Relaxed structures: AgAuSSe

Films of AgAuSSe with (11-20) faces were cut to different thicknesses. Each has the bulk's composition, and bare surfaces. Indices refer to the conventional cell of the ordered crystal (R3m). The in-plane lattice was held at the bulk's, and all atoms relaxed.

The (11-20) surface of AgAuSSe (R3m), 4.0 Å film, relaxed in LDA (VASP):
8
Lattice="6.9747 0.0044 0 -2.2762 6.5086 0 0 0 14.992" pbc="T T F"
S 6.006 0.931 5.953
Au 4.047 0.104 6.996
Se 1.859 1.205 7.258
Ag 5.561 2.653 7.436
Ag 4.423 5.908 7.556
Se 0.721 4.459 7.734
Au 2.909 3.358 7.996
S 4.868 4.185 9.039

The (11-20) surface of AgAuSSe (R3m), 6.0 Å film, relaxed in LDA (VASP):
12
Lattice="6.9747 0.0044 0 -2.2762 6.5086 0 0 0 16.9841" pbc="T T F"
S 5.961 0.664 6.056
Au 3.88 0.312 6.976
Ag 5.634 2.772 7.037
Se 1.008 4.29 7.291
Ag 6.344 0.358 8.492
Se 1.952 0.701 8.492
Au 3.014 2.88 8.492
S 4.729 4.429 8.492
Se 1.008 4.29 9.693
Ag 5.634 2.772 9.947
Au 3.88 0.312 10.008
S 5.961 0.664 10.928

The (11-20) surface of AgAuSSe (R3m), 8.0 Å film, relaxed in LDA (VASP):
16
Lattice="6.9747 0.0044 0 -2.2762 6.5086 0 0 0 18.9761" pbc="T T F"
S 6.24 0.51 6.169
Au 4.177 0.162 7.101
Se 0.205 4.662 7.119
Ag 5.663 2.448 7.362
Ag -1.848 6.038 8.139
Se 2.291 1.256 8.312
Au 2.187 3.878 8.347
S 4.503 3.847 8.869
S 5.641 0.592 10.107
Au 3.325 0.624 10.629
Se 1.153 4.51 10.664
Ag -0.71 2.784 10.837
Ag 4.525 5.702 11.614
Se 1.343 1.407 11.857
Au 3.039 3.416 11.875
S 5.102 3.764 12.807
